CuAs2PtO6 (R3)

This crystal was built from NiBi2PtO6 (R3) by replacing Ni by Cu, then replacing Bi by As.

We optimised the atoms and lattice with plane-wave PBEsol in VASP, keeping the symmetry. We then ran r2SCAN (VASP) on the result. For comparison we relaxed it with the machine-learned potential MACE-MPA-0.

Computing times, on virtual CPUs of a shared Intel Xeon server
Method | k-points | One run
PBEsol (VASP) | 7×7×7 | not given
r2SCAN (VASP) | 7×7×7 | not given
r2SCAN-L (VASP) | 7×7×7 | not given
MACE-MPA-0 | n/a | under 1 s on 1 CPU
PBEsol+DMFT (w2dynamics) | 8×8×8 | 11 min on 8 CPUs
One run is the wall time to compute the 10-atom cell from scratch, at fixed geometry with those k-points, plus any analysis of its bands, orbitals and charges, which differs between methods. DMFT's k-points and times are for primitive cells, which can have fewer atoms, and one run covers its bands and all the iterations of its loop.

A machine-learned potential finds that this structure, once disturbed, distorts and gains at least 6 meV per atom. PBEsol often misses the gap of magnetic compounds like this one. Bulk CuAs2PtO6 was computed with parallel spins. At its relaxed geometry under PBEsol, one antiparallel start ends within 15 meV per magnetic atom, so the true order is left open.

data_CuAs2PtO6
_symmetry_space_group_name_H-M 'R3'
_symmetry_Int_Tables_number 146
_cell_length_a 5.479
_cell_length_b 5.479
_cell_length_c 14.637
_cell_angle_alpha 90
_cell_angle_beta 90
_cell_angle_gamma 120
loop_
_atom_site_label
_atom_site_fract_x
_atom_site_fract_y
_atom_site_fract_z
O1 0.3584 0.1199 0.218
O2 0.0395 0.5838 0.055
Cu1 0 0 0.7729
Pt1 0 0 0.2913
As1 0 0 0.9604
As2 0 0 0.4733

Formation energy (eV/atom): PBEsol gives −0.780, MACE-MPA-0 gives −0.910
Spin moment per atom (μB): PBEsol gives 0.10, r2SCAN gives 0.10
Volume per atom (Å³): PBEsol gives 12.68, MACE-MPA-0 gives 13.68
Bulk modulus (GPa): MACE-MPA-0 gives 35

It has no band gap in PBEsol, and the states at the Fermi level are mainly Cu d and O p. The hybrid HSE06 in the program VASP has no result, as it failed a test of convergence. Dynamical mean-field theory (PBEsol+DMFT in w2dynamics; U = 9.4 eV and J = 0.98 eV on Cu d; a static U of 2 eV on As p and 8 eV on O p) describes the paramagnet at 600 K. Such results depend on U and J, and a gap is typically 0.6 eV off. The paramagnet is an insulator, whose states are 14% Cu d just below the gap and 24% just above. It has a gap of about 1.9 eV and unscreened d moments of up to 0.9 μB.

At 0 K, MACE-MPA-0 finds no imaginary vibration in a supercell of 80 atoms.